Relaxed structures: TaWN2

One point defect at a time was put into TaWN2: N vacancy; W-on-Ta antisite; W vacancy. The perfect cell has 32 atoms. Its lattice was held, and the atoms relaxed.

A neutral N vacancy in TaWN2 (Imm2), 32-atom cell, relaxed in PBE (VASP):
31
Lattice="0 -5.7767 -5.0413 0 -5.7767 5.0413 -5.8481 0 -5.0413" pbc="T T T"
W -4.367 -5.786 -7.557
N -4.367 -7.225 -5.874
N -4.381 -4.333 -5.883
W -2.938 -8.661 -5.051
Ta -2.91 -5.771 -5.027
Ta 0 -5.708 -4.968
N -2.928 -10.127 -3.351
N -2.944 -7.237 -3.377
N -2.92 -4.351 -3.351
N -2.904 -1.46 -3.377
N 0 -7.204 -3.341
Ta -4.413 -8.711 -2.531
Ta -1.474 -8.662 -2.526
W -4.405 -5.784 -2.522
W -1.481 -5.786 -2.516
Ta -4.374 -2.886 -2.526
Ta -1.435 -2.934 -2.531
N -1.455 -10.093 -0.845
N -4.394 -7.226 -0.83
N -1.481 -7.225 -0.833
N -4.393 -4.316 -0.845
N -1.467 -4.333 -0.842
N -1.454 -1.449 -0.83
W -2.91 -8.661 -0.009
W 0 -8.63 -0.043
Ta -2.938 -5.771 0.014
Ta 0 -5.773 -0.013
W 0 -2.872 -0.012
N 0 -7.218 1.67
N 0 -4.328 1.669
W -1.443 -5.784 2.52

A neutral W-on-Ta antisite in TaWN2 (Imm2), 32-atom cell, relaxed in PBE (VASP):
{"group": "Fmm2", "cell": {"a": 11.553, "b": 11.696, "c": 10.083}, "sites": [["N", "8d", 0.126, 0, 0.6664], ["N", "8d", 0.1262, 0, 0.1659], ["N", "16e", 0.1235, 0.1251, 0.4167], ["N", "16e", 0.1248, 0.1246, 0.9169], ["N", "16e", 0.1252, 0.2498, 0.6669], ["Ta", "4a", 0, 0, 0.4996], ["Ta", "8c", 0, 0.2488, 0.9992], ["Ta", "16e", 0.2496, 0.1248, 0.2498], ["W", "4a", 0, 0, 0.9973], ["W", "8b", 0.25, 0.25, 0.0005], ["W", "8c", 0, 0.1235, 0.7518], ["W", "8c", 0, 0.1242, 0.2499], ["W", "8d", 0.2498, 0, 0.0003]]}

A neutral W vacancy in TaWN2 (Imm2), 32-atom cell, relaxed in PBE (VASP):
{"group": "Fmm2", "cell": {"a": 11.553, "b": 11.696, "c": 10.083}, "sites": [["N", "8d", 0.1237, 0, 0.9183], ["N", "8d", 0.1333, 0, 0.4218], ["N", "16e", 0.1244, 0.249, 0.4155], ["N", "16e", 0.125, 0.1237, 0.6663], ["N", "16e", 0.13, 0.1285, 0.1644], ["Ta", "8b", 0.25, 0.25, 0.2482], ["Ta", "8c", 0, 0.1228, 0.4963], ["Ta", "8c", 0, 0.1246, 0.005], ["Ta", "8d", 0.2423, 0, 0.2509], ["W", "4a", 0, 0, 0.7516], ["W", "8c", 0, 0.2475, 0.7489], ["W", "16e", 0.2497, 0.1258, 0.0002]]}
